Computed properties of Fe8Pt (I4/mmm)

The starting structure is a calculated one from the Alexandria database (agm003268347).

Method
Structure relaxed by PBEsol in our DFT code. Also run on that structure: the hybrid HSE06 (our DFT code) and r2SCAN+SOC (VASP). Relaxed separately: the machine-learned potential PET-OMat-S.

Computing times, on virtual CPUs of a shared AMD EPYC server
Method | k-points | One run
PBEsol (our DFT code) | 11×11×11 | 75 s on 2 CPUs
r2SCAN (VASP) | 11×11×11 | not given
r2SCAN+SOC (VASP) | 11×11×11 | not given
HSE06 (our DFT code) | 10×10×10 | 2.7 min on 16 CPUs
HISS (our DFT code) | 10×10×10 | 2.4 min on 16 CPUs
PET-OMat-S | n/a | under 1 s on 1 CPU
PBEsol+DMFT (w2dynamics) | 12×12×12 | not given
One run is the wall time to compute the 9-atom cell from scratch, at fixed geometry with those k-points, plus any analysis of its bands, orbitals and charges, which differs between methods. DMFT's k-points and times are for primitive cells, which can have fewer atoms, and one run covers its bands and all the iterations of its loop.

HSE06 tends to make a metal's bands too wide and its moments too large, so a GGA is often nearer to measurement. The density of states is a broadened average over interpolated bands, and can be 20% or more from the value at the Fermi level itself. Bulk Fe8Pt was computed with parallel spins. At its relaxed geometry under PBEsol, the lower of two antiparallel starts ends about 45 meV per magnetic atom higher, and no other order was tried.

Structure
The crystal is tetragonal (I4/mmm). Its primitive cell in extended XYZ format, in Å:
9
Lattice="0 0 -2.8612 4.2827 -4.2827 -1.4306 -4.2827 -4.2827 1.4306" pbc="T T T"
Fe -1.483 -1.483 -1.431
Fe -2.8 -2.8 0
Fe 1.483 -1.483 -1.431
Fe 2.8 -2.8 -2.861
Fe -1.407 -4.283 -1.431
Fe 1.407 -4.283 -1.431
Fe 0 -5.69 0
Fe 0 -2.875 0
Pt 0 0 0

Stability
At 0 K, PBEsol finds no imaginary vibration at the zone centre.

Properties
Property | PBEsol | HSE06 | r2SCAN+SOC | PET-OMat-S
Formation energy (eV/atom) | −0.006 | n/a | n/a | −0.036
Spin moment per atom (μB) | 2.22 | 2.58 | 2.44 | n/a
Volume per atom (Å³) | 11.66 | n/a | n/a | 12.25
Bulk modulus (GPa) | 183 | n/a | n/a | 155
Density of states at E_F (states/eV per atom) | 0.88 | 0.35 | 0.43 | n/a
Shear modulus (GPa) | 86 | n/a | n/a | 74

It has no band gap in PBEsol, and the states at the Fermi level are mainly Fe d. It has none in HSE06 or HISS either. Dynamical mean-field theory (PBEsol+DMFT in w2dynamics; U = 6.6 eV and J = 0.82 eV on Fe d) describes the paramagnet at 600 K. Such results depend on U and J. The paramagnet is a bad metal, in which d electrons of Fe scatter too strongly to form quasiparticles, so it has no mass enhancement. It has unscreened d moments of up to 2.0 μB.